MgHg4S5 (P3m1)

The starting structure is a calculated one from the Alexandria database (agm006123913).

Method
We optimised the atoms and lattice with plane-wave HSE06 in VASP, keeping the symmetry. For comparison we relaxed it with r2SCAN (VASP).

Computing times, on virtual CPUs of a shared Intel Xeon server
Method | k-points | One run
HSE06 (VASP) | 4×4×1 | 15 min on 16 CPUs
r2SCAN (VASP) | 6×6×1 | 6.1 min on 4 CPUs
r2SCAN-L (VASP) | 6×6×1 | 7.7 min on 2 CPUs
r2SCAN+D4 (VASP) | 6×6×1 | 38 min on 2 CPUs
SOGGA11-X (VASP) | 3×3×1 | 7 min on 12 CPUs
One run is the wall time to compute the 20-atom cell from scratch, at fixed geometry with those k-points, plus any analysis of its bands, orbitals and charges, which differs between methods. Semilocal runs correct the energies, forces and stresses of HSE06 (VASP) for a coarse k-mesh, and a single run's time leaves them out.

Spin-orbit coupling is left out of the properties listed below, though the crystal holds Hg. The formation energy's elemental references include the S8 molecule. The HSE06 k-mesh is coarse, which can put its gap about 0.05 eV off.

Structure
The crystal is trigonal, P3m1 (No. 156), with a = 4.164 Å, c = 33.826 Å. Its sites are Mg 1a (0, 0, 0.9992), 1a (0, 0, 0.1938); S 1a (0, 0, 0.1211), 1a (0, 0, 0.3158), 1a (0, 0, 0.5194), 1a (0, 0, 0.7230), 1a (0, 0, 0.9265), 1b (1/3, 2/3, 0.0191), 1b (1/3, 2/3, 0.2137), 1b (1/3, 2/3, 0.4176), 1b (1/3, 2/3, 0.6212), 1b (1/3, 2/3, 0.8248); Hg 1a (0, 0, 0.3919), 1a (0, 0, 0.5955), 1a (0, 0, 0.7991), 1b (1/3, 2/3, 0.0949), 1b (1/3, 2/3, 0.2896), 1b (1/3, 2/3, 0.4937), 1b (1/3, 2/3, 0.6973), 1b (1/3, 2/3, 0.9007).

Properties
Property | HSE06 | r2SCAN
Band gap (eV) | 0.76 | 0.18
Formation energy (eV/atom) | −0.476 | −0.479
Volume per atom (Å³) | 25.39 | 25.45

In HSE06 the valence edge is mainly S p and Hg d; the conduction edge is mainly Hg s and S s. In GPAW, PBEsol gives a formation energy of −0.457 eV/atom (while in VASP it gives −0.416 eV/atom). SOGGA11-X typically makes a semiconductor's gap 1.6 eV too wide. The hybrid SOGGA11-X in the program VASP disagrees on the band gap, giving 2.56 eV.

Stability
At 0 K, the machine-learned potential SevenNet-0+D3(BJ) finds no imaginary vibration in a supercell of 80 atoms.